Relaxed structures: WSe2

In a sheet of WSe2, one W atom in 12 was replaced by V or Bi. All runs used one cell of 36 atoms, in which the atoms and the in-plane lattice relaxed.

V substituting for W in a sheet of WSe2, 1 in 12, relaxed in LDA (VASP):
36
Lattice="9.7539 5.6314 0 -9.7539 5.6314 0 0 0 16.3748" pbc="T T F"
Se -6.504 3.757 6.513
Se -3.25 3.754 6.515
Se 3.25 3.754 6.515
Se 6.504 3.757 6.513
Se -4.879 6.57 6.513
Se -1.624 6.568 6.513
Se 1.624 6.568 6.513
Se 4.879 6.57 6.513
Se 0 9.387 6.515
Se -1.586 0.962 6.551
Se 1.586 0.962 6.551
Se 0 3.708 6.551
V 0 1.877 8.187
W -4.878 4.693 8.187
W -1.63 4.696 8.187
W 1.63 4.696 8.187
W 4.878 4.693 8.187
W -6.498 7.51 8.187
W -3.251 7.509 8.187
W 0 7.508 8.187
W 3.251 7.509 8.187
W 6.498 7.51 8.187
W -1.627 10.319 8.187
W 1.627 10.319 8.187
Se -1.586 0.962 9.824
Se 1.586 0.962 9.824
Se 0 3.708 9.824
Se -6.504 3.757 9.862
Se -3.25 3.754 9.86
Se 3.25 3.754 9.86
Se 6.504 3.757 9.862
Se -4.879 6.57 9.862
Se -1.624 6.568 9.862
Se 1.624 6.568 9.862
Se 4.879 6.57 9.862
Se 0 9.387 9.86

Bi substituting for W in a sheet of WSe2, 1 in 12, relaxed in LDA (VASP):
36
Lattice="10.0019 5.7746 0 -10.0019 5.7746 0 0 0 16.3748" pbc="T T F"
Se -6.571 3.796 6.518
Se 6.571 3.796 6.518
Se 0 4.141 6.515
Se -8.083 6.592 6.515
Se 8.083 6.592 6.515
Se -4.906 6.68 6.518
Se 4.906 6.68 6.518
Se -1.665 6.848 6.518
Se 1.665 6.848 6.518
Se -3.279 3.818 6.564
Se 3.279 3.818 6.564
Se 0 9.688 6.564
Bi 0 1.925 8.187
W -4.939 4.776 8.187
W 4.939 4.776 8.187
W -1.684 4.972 8.187
W 1.684 4.972 8.187
W -6.522 7.634 8.187
W 6.522 7.634 8.187
W -3.334 7.699 8.187
W 3.334 7.699 8.187
W 0 7.771 8.187
W -1.797 10.493 8.187
W 1.797 10.493 8.187
Se -3.279 3.818 9.811
Se 3.279 3.818 9.811
Se 0 9.688 9.811
Se -6.571 3.796 9.857
Se 6.571 3.796 9.857
Se 0 4.141 9.859
Se -8.083 6.592 9.859
Se 8.083 6.592 9.859
Se -4.906 6.68 9.857
Se 4.906 6.68 9.857
Se -1.665 6.848 9.857
Se 1.665 6.848 9.857
